Relaxed structures: MgRh4Zn2Ge

In MgRh4Zn2Ge, a fraction x of the Mg atoms was replaced by Cd. Every composition used one cell of 16 atoms with 2 of these sites, and the atoms and the lattice relaxed.

MgRh4Zn2Ge (P4/mmm), relaxed in r2SCAN:
{"group": "P4/mmm", "cell": {"a": 4.244, "c": 6.049}, "sites": [["Ge", "1d", 0.5, 0.5, 0.5], ["Mg", "1a", 0, 0, 0], ["Rh", "4i", 0, 0.5, 0.2615], ["Zn", "1b", 0, 0, 0.5], ["Zn", "1c", 0.5, 0.5, 0]]}

MgRh4Zn2Ge (P4/mmm), relaxed in PBEsol:
{"group": "P4/mmm", "cell": {"a": 4.229, "c": 6.03}, "sites": [["Ge", "1d", 0.5, 0.5, 0.5], ["Mg", "1a", 0, 0, 0], ["Rh", "4i", 0, 0.5, 0.2617], ["Zn", "1b", 0, 0, 0.5], ["Zn", "1c", 0.5, 0.5, 0]]}

MgRh4Zn2Ge (P4/mmm), relaxed in HSE06:
{"group": "P4/mmm", "cell": {"a": 4.241, "c": 6.048}, "sites": [["Ge", "1d", 0.5, 0.5, 0.5], ["Mg", "1a", 0, 0, 0], ["Rh", "4i", 0, 0.5, 0.2622], ["Zn", "1b", 0, 0, 0.5], ["Zn", "1c", 0.5, 0.5, 0]]}

MgRh4Zn2Ge (P4/mmm), relaxed in HSE12s:
{"group": "P4/mmm", "cell": {"a": 4.23, "c": 6.033}, "sites": [["Ge", "1d", 0.5, 0.5, 0.5], ["Mg", "1a", 0, 0, 0], ["Rh", "4i", 0, 0.5, 0.2621], ["Zn", "1b", 0, 0, 0.5], ["Zn", "1c", 0.5, 0.5, 0]]}

MgCdRh8Zn4Ge2 (I4/mmm), relaxed in PBEsol:
{"group": "I4/mmm", "cell": {"a": 5.998, "c": 12.19}, "sites": [["Cd", "2a", 0, 0, 0], ["Ge", "4d", 0, 0.5, 0.25], ["Mg", "2b", 0, 0, 0.5], ["Rh", "16m", 0.2481, 0.2481, 0.3675], ["Zn", "4c", 0, 0.5, 0], ["Zn", "4e", 0, 0, 0.2495]]}

MgCdRh8Zn4Ge2 (I4/mmm), relaxed in HSE06:
{"group": "I4/mmm", "cell": {"a": 6.02, "c": 12.234}, "sites": [["Cd", "2a", 0, 0, 0], ["Ge", "4d", 0, 0.5, 0.25], ["Mg", "2b", 0, 0, 0.5], ["Rh", "16m", 0.2475, 0.2475, 0.367], ["Zn", "4c", 0, 0.5, 0], ["Zn", "4e", 0, 0, 0.249]]}

MgCdRh8Zn4Ge2 (I4/mmm), relaxed in HSE12s:
{"group": "I4/mmm", "cell": {"a": 6.006, "c": 12.206}, "sites": [["Cd", "2a", 0, 0, 0], ["Ge", "4d", 0, 0.5, 0.25], ["Mg", "2b", 0, 0, 0.5], ["Rh", "16m", 0.2472, 0.2472, 0.3669], ["Zn", "4c", 0, 0.5, 0], ["Zn", "4e", 0, 0, 0.2486]]}

CdRh4Zn2Ge (P4/mmm), relaxed in r2SCAN:
{"group": "P4/mmm", "cell": {"a": 4.263, "c": 6.211}, "sites": [["Cd", "1a", 0, 0, 0], ["Ge", "1d", 0.5, 0.5, 0.5], ["Rh", "4i", 0, 0.5, 0.2693], ["Zn", "1b", 0, 0, 0.5], ["Zn", "1c", 0.5, 0.5, 0]]}

CdRh4Zn2Ge (P4/mmm), relaxed in PBEsol:
{"group": "P4/mmm", "cell": {"a": 4.243, "c": 6.183}, "sites": [["Cd", "1a", 0, 0, 0], ["Ge", "1d", 0.5, 0.5, 0.5], ["Rh", "4i", 0, 0.5, 0.2688], ["Zn", "1b", 0, 0, 0.5], ["Zn", "1c", 0.5, 0.5, 0]]}

CdRh4Zn2Ge (P4/mmm), relaxed in HSE06:
{"group": "P4/mmm", "cell": {"a": 4.26, "c": 6.216}, "sites": [["Cd", "1a", 0, 0, 0], ["Ge", "1d", 0.5, 0.5, 0.5], ["Rh", "4i", 0, 0.5, 0.2704], ["Zn", "1b", 0, 0, 0.5], ["Zn", "1c", 0.5, 0.5, 0]]}

CdRh4Zn2Ge (P4/mmm), relaxed in HSE12s:
{"group": "P4/mmm", "cell": {"a": 4.251, "c": 6.205}, "sites": [["Cd", "1a", 0, 0, 0], ["Ge", "1d", 0.5, 0.5, 0.5], ["Rh", "4i", 0, 0.5, 0.2709], ["Zn", "1b", 0, 0, 0.5], ["Zn", "1c", 0.5, 0.5, 0]]}
